Relaxed structures: Nb3Se2

One point defect at a time was put into a sheet of Nb3Se2: Se vacancy; Nb vacancy (10-fold site). The perfect cell has 45 atoms. Its lattice was held, and the atoms relaxed.

A sheet of Nb3Se2, relaxed in r2SCAN:
45
Lattice="10.2243 0 0 0 10.2243 0 0 0 18.6573" pbc="T T F"
Se 0 0 6.548
Se 3.408 0 6.548
Se 6.816 0 6.548
Se 0 3.408 6.548
Se 3.408 3.408 6.548
Se 6.816 3.408 6.548
Se 0 6.816 6.548
Se 3.408 6.816 6.548
Se 6.816 6.816 6.548
Nb 1.704 1.704 7.765
Nb 5.112 1.704 7.765
Nb 8.52 1.704 7.765
Nb 1.704 5.112 7.765
Nb 5.112 5.112 7.765
Nb 8.52 5.112 7.765
Nb 1.704 8.52 7.765
Nb 5.112 8.52 7.765
Nb 8.52 8.52 7.765
Nb 0 0 9.329
Nb 3.408 0 9.329
Nb 6.816 0 9.329
Nb 0 3.408 9.329
Nb 3.408 3.408 9.329
Nb 6.816 3.408 9.329
Nb 0 6.816 9.329
Nb 3.408 6.816 9.329
Nb 6.816 6.816 9.329
Nb 1.704 1.704 10.893
Nb 5.112 1.704 10.893
Nb 8.52 1.704 10.893
Nb 1.704 5.112 10.893
Nb 5.112 5.112 10.893
Nb 8.52 5.112 10.893
Nb 1.704 8.52 10.893
Nb 5.112 8.52 10.893
Nb 8.52 8.52 10.893
Se 0 0 12.109
Se 3.408 0 12.109
Se 6.816 0 12.109
Se 0 3.408 12.109
Se 3.408 3.408 12.109
Se 6.816 3.408 12.109
Se 0 6.816 12.109
Se 3.408 6.816 12.109
Se 6.816 6.816 12.109

A sheet of Nb3Se2, relaxed in PBEsol:
45
Lattice="10.1285 0 0 0 10.1285 0 0 0 18.6573" pbc="T T F"
Se 0 0 6.566
Se 3.376 0 6.566
Se 6.752 0 6.566
Se 0 3.376 6.566
Se 3.376 3.376 6.566
Se 6.752 3.376 6.566
Se 0 6.752 6.566
Se 3.376 6.752 6.566
Se 6.752 6.752 6.566
Nb 1.688 1.688 7.781
Nb 5.064 1.688 7.781
Nb 8.44 1.688 7.781
Nb 1.688 5.064 7.781
Nb 5.064 5.064 7.781
Nb 8.44 5.064 7.781
Nb 1.688 8.44 7.781
Nb 5.064 8.44 7.781
Nb 8.44 8.44 7.781
Nb 0 0 9.329
Nb 3.376 0 9.329
Nb 6.752 0 9.329
Nb 0 3.376 9.329
Nb 3.376 3.376 9.329
Nb 6.752 3.376 9.329
Nb 0 6.752 9.329
Nb 3.376 6.752 9.329
Nb 6.752 6.752 9.329
Nb 1.688 1.688 10.876
Nb 5.064 1.688 10.876
Nb 8.44 1.688 10.876
Nb 1.688 5.064 10.876
Nb 5.064 5.064 10.876
Nb 8.44 5.064 10.876
Nb 1.688 8.44 10.876
Nb 5.064 8.44 10.876
Nb 8.44 8.44 10.876
Se 0 0 12.091
Se 3.376 0 12.091
Se 6.752 0 12.091
Se 0 3.376 12.091
Se 3.376 3.376 12.091
Se 6.752 3.376 12.091
Se 0 6.752 12.091
Se 3.376 6.752 12.091
Se 6.752 6.752 12.091

A sheet of Nb3Se2, relaxed in r2SCAN+SOC:
45
Lattice="10.2256 0 0 0 10.2256 0 0 0 18.6573" pbc="T T F"
Se 0 0 6.548
Se 3.409 0 6.548
Se 6.817 0 6.548
Se 0 3.409 6.548
Se 3.409 3.409 6.548
Se 6.817 3.409 6.548
Se 0 6.817 6.548
Se 3.409 6.817 6.548
Se 6.817 6.817 6.548
Nb 1.704 1.704 7.764
Nb 5.113 1.704 7.764
Nb 8.521 1.704 7.764
Nb 1.704 5.113 7.764
Nb 5.113 5.113 7.764
Nb 8.521 5.113 7.764
Nb 1.704 8.521 7.764
Nb 5.113 8.521 7.764
Nb 8.521 8.521 7.764
Nb 0 0 9.329
Nb 3.409 0 9.329
Nb 6.817 0 9.329
Nb 0 3.409 9.329
Nb 3.409 3.409 9.329
Nb 6.817 3.409 9.329
Nb 0 6.817 9.329
Nb 3.409 6.817 9.329
Nb 6.817 6.817 9.329
Nb 1.704 1.704 10.893
Nb 5.113 1.704 10.893
Nb 8.521 1.704 10.893
Nb 1.704 5.113 10.893
Nb 5.113 5.113 10.893
Nb 8.521 5.113 10.893
Nb 1.704 8.521 10.893
Nb 5.113 8.521 10.893
Nb 8.521 8.521 10.893
Se 0 0 12.109
Se 3.409 0 12.109
Se 6.817 0 12.109
Se 0 3.409 12.109
Se 3.409 3.409 12.109
Se 6.817 3.409 12.109
Se 0 6.817 12.109
Se 3.409 6.817 12.109
Se 6.817 6.817 12.109

A neutral Se vacancy in a sheet of Nb3Se2, 45-atom cell, relaxed in r2SCAN:
44
Lattice="10.2243 0 0 0 10.2243 0 0 0 18.6573" pbc="T T F"
Se 0 0 6.48
Se 3.413 0 6.54
Se 6.812 0 6.54
Se 0 3.413 6.54
Se 0 6.812 6.54
Se 3.412 3.412 6.572
Se 6.813 3.412 6.572
Se 3.412 6.813 6.572
Se 6.813 6.813 6.572
Nb 1.694 1.694 7.731
Nb 8.53 1.694 7.731
Nb 1.694 8.53 7.731
Nb 8.53 8.53 7.731
Nb 5.112 1.703 7.786
Nb 1.703 5.112 7.786
Nb 5.112 5.112 7.813
Nb 8.521 5.112 7.786
Nb 5.112 8.521 7.786
Nb 0 0 9.311
Nb 3.406 0 9.318
Nb 6.818 0 9.318
Nb 0 3.406 9.318
Nb 0 6.818 9.318
Nb 3.404 3.404 9.358
Nb 6.82 3.404 9.358
Nb 3.404 6.82 9.358
Nb 6.82 6.82 9.358
Nb 1.699 1.699 10.821
Nb 8.526 1.699 10.821
Nb 1.699 8.526 10.821
Nb 8.526 8.526 10.821
Nb 5.112 1.691 10.922
Nb 1.691 5.112 10.922
Nb 8.533 5.112 10.922
Nb 5.112 8.533 10.922
Nb 5.112 5.112 10.962
Se 3.312 0 12.091
Se 6.913 0 12.091
Se 0 3.312 12.091
Se 3.405 3.405 12.129
Se 6.819 3.405 12.129
Se 3.405 6.819 12.129
Se 6.819 6.819 12.129
Se 0 6.913 12.091

A neutral Se vacancy in a sheet of Nb3Se2, 45-atom cell, relaxed in PBEsol:
44
Lattice="10.1285 0 0 0 10.1285 0 0 0 18.6573" pbc="T T F"
Se 0 0 6.497
Se 3.382 0 6.56
Se 6.746 0 6.56
Se 0 3.382 6.56
Se 3.38 3.38 6.585
Se 6.748 3.38 6.585
Se 0 6.746 6.56
Se 3.38 6.748 6.585
Se 6.748 6.748 6.585
Nb 1.678 1.678 7.75
Nb 8.45 1.678 7.75
Nb 1.678 8.45 7.75
Nb 8.45 8.45 7.75
Nb 5.064 1.689 7.801
Nb 1.689 5.064 7.801
Nb 5.064 5.064 7.816
Nb 8.44 5.064 7.801
Nb 5.064 8.44 7.801
Nb 0 0 9.315
Nb 3.369 0 9.32
Nb 6.759 0 9.32
Nb 0 3.369 9.32
Nb 0 6.759 9.32
Nb 3.371 3.371 9.354
Nb 6.757 3.371 9.354
Nb 3.371 6.757 9.354
Nb 6.757 6.757 9.354
Nb 1.68 1.68 10.817
Nb 8.449 1.68 10.817
Nb 1.68 8.449 10.817
Nb 8.449 8.449 10.817
Nb 5.064 1.675 10.901
Nb 1.675 5.064 10.901
Nb 5.064 5.064 10.934
Nb 8.453 5.064 10.901
Nb 5.064 8.453 10.901
Se 3.295 0 12.073
Se 6.834 0 12.073
Se 0 3.295 12.073
Se 3.37 3.37 12.106
Se 6.759 3.37 12.106
Se 0 6.834 12.073
Se 3.37 6.759 12.106
Se 6.759 6.759 12.106

A neutral Nb vacancy (10-fold site) in a sheet of Nb3Se2, 45-atom cell, relaxed in r2SCAN:
44
Lattice="10.2243 0 0 0 10.2243 0 0 0 18.6573" pbc="T T F"
Se 3.391 3.391 6.541
Se 6.833 3.391 6.541
Se 3.391 6.833 6.541
Se 6.833 6.833 6.541
Se 3.401 0 6.567
Se 6.823 0 6.567
Se 0 3.401 6.567
Se 0 6.823 6.567
Se 0 0 6.788
Nb 5.112 5.112 7.741
Nb 1.729 1.729 7.837
Nb 5.112 1.705 7.754
Nb 8.495 1.729 7.837
Nb 1.705 5.112 7.754
Nb 8.519 5.112 7.754
Nb 1.729 8.495 7.837
Nb 5.112 8.519 7.754
Nb 8.495 8.495 7.837
Nb 3.419 0 9.329
Nb 6.805 0 9.329
Nb 0 3.419 9.329
Nb 3.425 3.425 9.329
Nb 6.799 3.425 9.329
Nb 0 6.805 9.329
Nb 3.425 6.799 9.329
Nb 6.799 6.799 9.329
Nb 1.729 1.729 10.821
Nb 8.495 1.729 10.821
Nb 1.729 8.495 10.821
Nb 8.495 8.495 10.821
Nb 5.112 1.705 10.904
Nb 1.705 5.112 10.904
Nb 5.112 5.112 10.916
Nb 8.519 5.112 10.904
Nb 5.112 8.519 10.904
Se 0 0 11.87
Se 3.401 0 12.09
Se 6.823 0 12.09
Se 0 3.401 12.09
Se 3.391 3.391 12.117
Se 6.833 3.391 12.117
Se 0 6.823 12.09
Se 3.391 6.833 12.117
Se 6.833 6.833 12.117

A neutral Nb vacancy (10-fold site) in a sheet of Nb3Se2, 45-atom cell, relaxed in PBEsol:
44
Lattice="10.1285 0 0 0 10.1285 0 0 0 18.6573" pbc="T T F"
Se 3.364 0 6.585
Se 6.765 0 6.585
Se 0 3.364 6.585
Se 3.358 3.358 6.563
Se 6.77 3.358 6.563
Se 0 6.765 6.585
Se 3.358 6.77 6.563
Se 6.77 6.77 6.563
Se 0 0 6.765
Nb 1.706 1.706 7.844
Nb 5.064 1.686 7.774
Nb 8.422 1.706 7.844
Nb 1.686 5.064 7.774
Nb 5.064 5.064 7.761
Nb 8.442 5.064 7.774
Nb 1.706 8.422 7.844
Nb 5.064 8.442 7.774
Nb 8.422 8.422 7.844
Nb 3.381 0 9.329
Nb 6.747 0 9.329
Nb 0 3.381 9.329
Nb 3.39 3.39 9.329
Nb 6.738 3.39 9.329
Nb 0 6.747 9.329
Nb 3.39 6.738 9.329
Nb 6.738 6.738 9.329
Nb 1.706 1.706 10.814
Nb 8.422 1.706 10.814
Nb 1.706 8.422 10.814
Nb 8.422 8.422 10.814
Nb 5.064 1.686 10.883
Nb 1.686 5.064 10.883
Nb 5.064 5.064 10.897
Nb 8.442 5.064 10.883
Nb 5.064 8.442 10.883
Se 0 0 11.892
Se 3.364 0 12.072
Se 6.765 0 12.072
Se 0 3.364 12.072
Se 3.358 3.358 12.094
Se 6.77 3.358 12.094
Se 0 6.765 12.072
Se 3.358 6.77 12.094
Se 6.77 6.77 12.094

A neutral Nb vacancy (10-fold site) in a sheet of Nb3Se2, 45-atom cell, relaxed in r2SCAN+SOC:
44
Lattice="10.2256 0 0 0 10.2256 0 0 0 18.6573" pbc="T T F"
Se 3.392 3.392 6.54
Se 6.834 3.392 6.54
Se 3.392 6.834 6.54
Se 6.834 6.834 6.54
Se 3.401 0 6.565
Se 6.825 0 6.565
Se 0 3.401 6.565
Se 0 6.825 6.565
Se 0 0 6.788
Nb 5.113 5.113 7.742
Nb 1.729 1.729 7.835
Nb 5.113 1.705 7.752
Nb 8.497 1.729 7.835
Nb 1.705 5.113 7.752
Nb 8.521 5.113 7.752
Nb 1.729 8.497 7.835
Nb 5.113 8.521 7.752
Nb 8.497 8.497 7.835
Nb 3.42 0 9.329
Nb 6.805 0 9.329
Nb 0 3.42 9.329
Nb 3.425 3.425 9.329
Nb 6.8 3.425 9.329
Nb 0 6.805 9.329
Nb 3.425 6.8 9.329
Nb 6.8 6.8 9.329
Nb 1.729 1.729 10.822
Nb 8.497 1.729 10.822
Nb 1.729 8.497 10.822
Nb 8.497 8.497 10.822
Nb 5.113 1.705 10.905
Nb 1.705 5.113 10.905
Nb 5.113 5.113 10.916
Nb 8.521 5.113 10.905
Nb 5.113 8.521 10.905
Se 0 0 11.869
Se 3.401 0 12.092
Se 6.825 0 12.092
Se 0 3.401 12.092
Se 3.392 3.392 12.117
Se 6.834 3.392 12.117
Se 0 6.825 12.092
Se 3.392 6.834 12.117
Se 6.834 6.834 12.117
